Relaxed structures: Ga2AsSb

One point defect at a time was put into Ga2AsSb: Sb-on-Ga antisite (next to 1 As and 3 Sb); As interstitial. The perfect cell has 36 atoms. Its lattice was held, and the atoms relaxed.

A neutral Sb-on-Ga antisite (next to 1 As and 3 Sb) in Ga2AsSb (P3m1), 36-atom cell, spin-polarized, relaxed in r2SCAN (VASP):
{"group": "R3m", "cell": {"a": 12.492, "c": 20.632}, "sites": [["As", "3a", 0, 0, 0.014], ["As", "3a", 0, 0, 0.3466], ["As", "3a", 0, 0, 0.6966], ["As", "18c", 0.0005, 0.332, 0.6804], ["Ga", "3a", 0, 0, 0.227], ["Ga", "3a", 0, 0, 0.8942], ["Ga", "9b", 0.2202, 0.4404, 0.3867], ["Ga", "9b", 0.2213, 0.4427, 0.0452], ["Ga", "9b", 0.2219, 0.111, 0.0507], ["Ga", "18c", 0.0006, 0.3327, 0.895], ["Sb", "3a", 0, 0, 0.5621], ["Sb", "9b", 0.2138, 0.4276, 0.1732], ["Sb", "9b", 0.2216, 0.4432, 0.5147], ["Sb", "9b", 0.2221, 0.4442, 0.8466]]}

A neutral Sb-on-Ga antisite (next to 1 As and 3 Sb) in Ga2AsSb (P3m1), 36-atom cell, spin-polarized, relaxed in PBEsol (VASP):
{"group": "R3m", "cell": {"a": 12.461, "c": 20.554}, "sites": [["As", "3a", 0, 0, 0.0143], ["As", "3a", 0, 0, 0.3479], ["As", "3a", 0, 0, 0.693], ["As", "18c", 0.0003, 0.3351, 0.3476], ["Ga", "3a", 0, 0, 0.2281], ["Ga", "3a", 0, 0, 0.8944], ["Ga", "9b", 0.2201, 0.4402, 0.3851], ["Ga", "9b", 0.2212, 0.1106, 0.0513], ["Ga", "9b", 0.2213, 0.4425, 0.0456], ["Ga", "18c", 0.0007, 0.331, 0.8953], ["Sb", "3a", 0, 0, 0.5601], ["Sb", "9b", 0.2123, 0.4247, 0.1739], ["Sb", "9b", 0.2219, 0.111, 0.1803], ["Sb", "9b", 0.2222, 0.4444, 0.5135]]}

A neutral As interstitial in Ga2AsSb (P3m1), 36-atom cell, spin-polarized, relaxed in r2SCAN (VASP):
37
Lattice="-6.2458 3.606 -6.8773 0 -7.212 -6.8773 -6.2458 -3.606 6.8773" pbc="T T T"
As -8.348 -4.714 -11.163
As -6.281 -1.132 -11.162
Sb -10.441 -5.907 -7.736
Sb -6.321 -5.931 -7.67
Sb -2.142 -5.911 -7.721
Sb -8.362 -2.32 -7.728
Sb -4.211 -2.283 -7.668
Sb -6.292 1.271 -7.736
Ga -4.223 -4.71 -6.755
Ga -8.384 -4.705 -6.689
Ga -6.306 -1.113 -6.691
As -9.394 -7.534 -4.635
As -4.369 1.172 -4.643
As -6.18 -8.344 -4.253
As -4.185 -4.73 -4.286
As -10.432 -1.124 -4.262
As -8.322 -4.619 -4.238
As -6.356 -1.208 -4.239
As -2.056 -1.187 -4.25
Ga -6.266 -5.909 -3.499
Ga -2.114 -5.925 -3.506
Ga -8.376 -2.315 -3.503
Ga -4.208 -2.337 -3.502
Ga -10.424 -5.726 -3.423
Ga -6.445 1.166 -3.425
Sb -8.275 -2.368 -0.878
Sb -6.266 -5.936 -0.834
Sb -4.179 -2.324 -0.838
Ga -10.359 -1.164 0.013
Ga -6.281 -8.346 0.133
Ga -2.099 -1.111 0.132
Ga -8.34 -4.741 0.171
Ga -4.184 -4.728 0.15
Ga -6.248 -1.125 0.167
Ga -6.252 -5.974 3.361
Ga -8.201 -2.405 3.398
Ga -4.138 -2.319 3.361

A neutral As interstitial in Ga2AsSb (P3m1), 36-atom cell, spin-polarized, relaxed in PBEsol (VASP):
37
Lattice="-6.2304 3.5971 -6.8513 0 -7.1943 -6.8513 -6.2304 -3.5971 6.8513" pbc="T T T"
As -8.318 -4.696 -11.123
As -6.264 -1.142 -11.123
Sb -10.417 -5.898 -7.722
Sb -2.152 -5.886 -7.69
Sb -8.335 -2.32 -7.697
Sb -6.278 1.274 -7.723
Sb -6.312 -5.918 -7.64
Sb -4.209 -2.271 -7.64
Ga -4.231 -4.688 -6.714
Ga -6.296 -1.089 -6.652
Ga -8.379 -4.702 -6.65
As -9.293 -7.499 -4.644
As -4.326 1.106 -4.64
As -4.179 -4.715 -4.258
As -6.171 -8.331 -4.23
As -8.31 -4.62 -4.207
As -6.327 -1.184 -4.208
As -2.043 -1.184 -4.231
As -10.401 -1.123 -4.244
Ga -6.255 -5.903 -3.494
Ga -2.111 -5.909 -3.494
Ga -8.349 -2.307 -3.491
Ga -4.189 -2.323 -3.494
Ga -10.409 -5.757 -3.414
Ga -6.395 1.201 -3.414
Sb -8.268 -2.358 -0.874
Sb -6.254 -5.92 -0.839
Sb -4.174 -2.318 -0.84
Ga -10.354 -1.155 0.034
Ga -6.269 -8.325 0.127
Ga -4.175 -4.719 0.15
Ga -2.1 -1.101 0.127
Ga -8.327 -4.725 0.175
Ga -6.246 -1.124 0.176
Ga -6.231 -5.973 3.334
Ga -4.117 -2.309 3.336
Ga -8.214 -2.387 3.395
